Relaxed structures: Zn4NiCuGa2

In Zn4NiCuGa2, every Cu atom was replaced by Mn, Ag or Au. Each began in the structure of Zn4NiCuGa2, and the atoms and the lattice relaxed within its symmetry.

Zn4NiMnGa2 (P4/mmm), spin-polarized, not the ground state, unstable to distortion according to a learned potential, relaxed in PBEsol:
{"group": "P4/mmm", "cell": {"a": 4.544, "c": 5.312}, "sites": [["Ga", "1b", 0, 0, 0.5], ["Ga", "1c", 0.5, 0.5, 0], ["Mn", "1d", 0.5, 0.5, 0.5], ["Ni", "1a", 0, 0, 0], ["Zn", "4i", 0, 0.5, 0.2441]]}

Zn4NiAgGa2 (P4/mmm), unstable to distortion according to a learned potential, relaxed in PBEsol:
{"group": "P4/mmm", "cell": {"a": 4.751, "c": 5.169}, "sites": [["Ag", "1d", 0.5, 0.5, 0.5], ["Ga", "1b", 0, 0, 0.5], ["Ga", "1c", 0.5, 0.5, 0], ["Ni", "1a", 0, 0, 0], ["Zn", "4i", 0, 0.5, 0.2418]]}

Zn4NiAuGa2 (P4/mmm), unstable to distortion according to a learned potential, relaxed in PBEsol:
{"group": "P4/mmm", "cell": {"a": 4.783, "c": 5.127}, "sites": [["Au", "1d", 0.5, 0.5, 0.5], ["Ga", "1b", 0, 0, 0.5], ["Ga", "1c", 0.5, 0.5, 0], ["Ni", "1a", 0, 0, 0], ["Zn", "4i", 0, 0.5, 0.242]]}

Zn4NiAuGa2 (P4/mmm), held on the lattice of Zn4NiCuGa2, relaxed in r2SCAN:
{"group": "P4/mmm", "cell": {"a": 4.682, "c": 5.07}, "sites": [["Au", "1d", 0.5, 0.5, 0.5], ["Ga", "1b", 0, 0, 0.5], ["Ga", "1c", 0.5, 0.5, 0], ["Ni", "1a", 0, 0, 0], ["Zn", "4i", 0, 0.5, 0.2412]]}

Zn4NiAuGa2 (P4/mmm), held on the lattice of Zn4NiCuGa2, relaxed in PBEsol:
{"group": "P4/mmm", "cell": {"a": 4.662, "c": 5.05}, "sites": [["Au", "1d", 0.5, 0.5, 0.5], ["Ga", "1b", 0, 0, 0.5], ["Ga", "1c", 0.5, 0.5, 0], ["Ni", "1a", 0, 0, 0], ["Zn", "4i", 0, 0.5, 0.2415]]}
